Relaxed structures: Pr

In pure Pr, every Pr atom was replaced by Y or La. Each began in the structure of Pr, and the atoms and the lattice relaxed within its symmetry.

La (Fm-3m), relaxed in PBEsol (VASP):
{"group": "Fm-3m", "cell": {"a": 5.127}, "sites": [["La", "4b", 0, 0, 0.5]]}
